Tetragonal Cs2RbF3 from first principles

This crystal was built from Cs2RbCl3 (I4/mmm; itself made from CsCl by substitution) by replacing Cl by F.

We optimised the atoms and lattice with plane-wave PBE in our DFT code, keeping the symmetry. We then ran the hybrid HSE06@PBE (GPAW) and r2SCAN+D4+SOC (our DFT code) on the result. For comparison we relaxed it with the machine-learned potential SevenNet-l3i5.

Computing times, on virtual CPUs of a shared Intel Xeon (Granite Rapids) server
Method | k-points | One run
PBE (our DFT code) | 6×6×6 | 46 s on 1 CPU
r2SCAN+D4+SOC (our DFT code) | 6×6×6 | 6.9 min on 1 CPU
HSE06@PBE (GPAW) | 3×3×3 | not given
SevenNet-l3i5 | n/a | under 1 s on 1 CPU
One run is the wall time to compute the 6-atom cell from scratch, at fixed geometry with those k-points, plus any analysis of its bands, orbitals and charges, which differs between methods.

Tetragonal, I4/mmm (No. 139), with a = 4.251 Å, c = 17.995 Å
F 2b (0, 0, 1/2), 4e (0, 0, 0.1596)
Rb 2a (0, 0, 0)
Cs 4e (0, 0, 0.3354)

Cs has 6 F at 2.96 to 3.16 Å; Rb has 6 F at 2.87 to 3.01 Å.

At 0 K, PBE finds no imaginary vibration at the zone centre.

Property | Method and value
Band gap (eV) | PBE gives 5.21, HSE06@PBE gives 7.16, r2SCAN+D4+SOC gives 5.82
Formation energy (eV/atom) | PBE gives −2.635, SevenNet-l3i5 gives −2.681
Volume per atom (Å³) | PBE gives 27.10, SevenNet-l3i5 gives 27.21
Mean static permittivity | PBE gives 10.7
Bulk modulus (GPa) | PBE gives 21, SevenNet-l3i5 gives 20
Harmonic-mean electron mass (m_e) | PBE gives 0.450
Harmonic-mean hole mass (m_e) | PBE gives 2.11
Mean electronic permittivity | PBE gives 2.22
Shear modulus (GPa) | PBE gives 10, SevenNet-l3i5 gives 11
Highest TO phonon at Γ (cm⁻¹) | PBE gives 187, SevenNet-l3i5 gives 190

In PBE the gap is indirect; the valence edge is mainly F p; the conduction edge is mainly Cs s and Rb s. Local-orbital PBEsol in the program SIESTA disagrees on the volume per atom, giving 24.97 Å³.